Relaxed structures: Ge2Si

Shear strain was applied to Ge2Si between [001] and [100]. The strain is the decrease of the right angle between them, in hundredths of a radian. Indices refer to the conventional cell of the ordered crystal (Imma). On the cubic axes of the simpler crystal in which Si and Ge aren't told apart, [001] is of the type <100> and [100] is of the type <110>. Only the atoms relaxed in the strained cells.

Ge2Si (Imma), relaxed in rev-vdW-DF2 (CP2K):
{"group": "Imma", "cell": {"a": 4.0, "b": 4.007, "c": 16.971}, "sites": [["Ge", "4e", 0, 0.25, 0.6291], ["Ge", "4e", 0, 0.25, 0.9571], ["Si", "4e", 0, 0.25, 0.2888]]}

Ge2Si (Imma), +0.75% shear strain between [001] and [100], relaxed in r2SCAN (VASP):
{"group": "C2/m", "cell": {"a": 17.187, "b": 3.957, "c": 3.953, "beta": 102.87}, "sites": [["Ge", "4i", 0.1216, 0, 0.8724], ["Ge", "4i", 0.2074, 0, 0.4568], ["Si", "4i", 0.0394, 0.5, 0.7889]]}

Ge2Si (Imma), +0.75% shear strain between [001] and [100], relaxed in PBEsol (VASP):
{"group": "C2/m", "cell": {"a": 17.159, "b": 3.953, "c": 3.949, "beta": 102.88}, "sites": [["Ge", "4i", 0.1215, 0, 0.8719], ["Ge", "4i", 0.2073, 0, 0.4562], ["Si", "4i", 0.0394, 0.5, 0.7888]]}

Ge2Si (Imma), +0.75% shear strain between [001] and [100], relaxed in rev-vdW-DF2 (CP2K):
{"group": "C2/m", "cell": {"a": 17.407, "b": 4.007, "c": 4.001, "beta": 102.86}, "sites": [["Ge", "4i", 0.1209, 0, 0.8712], ["Ge", "4i", 0.2071, 0, 0.4562], ["Si", "4i", 0.0388, 0.5, 0.7882]]}

Ge2Si (Imma), +1.5% shear strain between [001] and [100], relaxed in r2SCAN (VASP):
{"group": "C2/m", "cell": {"a": 17.158, "b": 3.957, "c": 3.953, "beta": 102.46}, "sites": [["Ge", "4i", 0.1216, 0, 0.8728], ["Ge", "4i", 0.2074, 0, 0.4559], ["Si", "4i", 0.0394, 0.5, 0.7883]]}

Ge2Si (Imma), +1.5% shear strain between [001] and [100], relaxed in PBEsol (VASP):
{"group": "C2/m", "cell": {"a": 17.13, "b": 3.953, "c": 3.949, "beta": 102.47}, "sites": [["Ge", "4i", 0.1215, 0, 0.8725], ["Ge", "4i", 0.2074, 0, 0.4554], ["Si", "4i", 0.0394, 0.5, 0.7882]]}

Ge2Si (Imma), +1.5% shear strain between [001] and [100], relaxed in rev-vdW-DF2 (CP2K):
{"group": "C2/m", "cell": {"a": 17.379, "b": 4.007, "c": 4.001, "beta": 102.45}, "sites": [["Ge", "4i", 0.1209, 0, 0.8716], ["Ge", "4i", 0.2071, 0, 0.4553], ["Si", "4i", 0.0388, 0.5, 0.7876]]}

Ge2Si (Imma), +2.25% shear strain between [001] and [100], relaxed in r2SCAN (VASP):
{"group": "C2/m", "cell": {"a": 17.13, "b": 3.957, "c": 3.953, "beta": 102.05}, "sites": [["Ge", "4i", 0.1216, 0, 0.8731], ["Ge", "4i", 0.2074, 0, 0.4548], ["Si", "4i", 0.0394, 0.5, 0.7877]]}

Ge2Si (Imma), +2.25% shear strain between [001] and [100], relaxed in PBEsol (VASP):
{"group": "C2/m", "cell": {"a": 17.102, "b": 3.953, "c": 3.949, "beta": 102.06}, "sites": [["Ge", "4i", 0.1215, 0, 0.8731], ["Ge", "4i", 0.2074, 0, 0.4546], ["Si", "4i", 0.0394, 0.5, 0.7875]]}

Ge2Si (Imma), +2.25% shear strain between [001] and [100], relaxed in rev-vdW-DF2 (CP2K):
{"group": "C2/m", "cell": {"a": 17.35, "b": 4.007, "c": 4.001, "beta": 102.04}, "sites": [["Ge", "4i", 0.1209, 0, 0.872], ["Ge", "4i", 0.2072, 0, 0.4545], ["Si", "4i", 0.0388, 0.5, 0.7871]]}
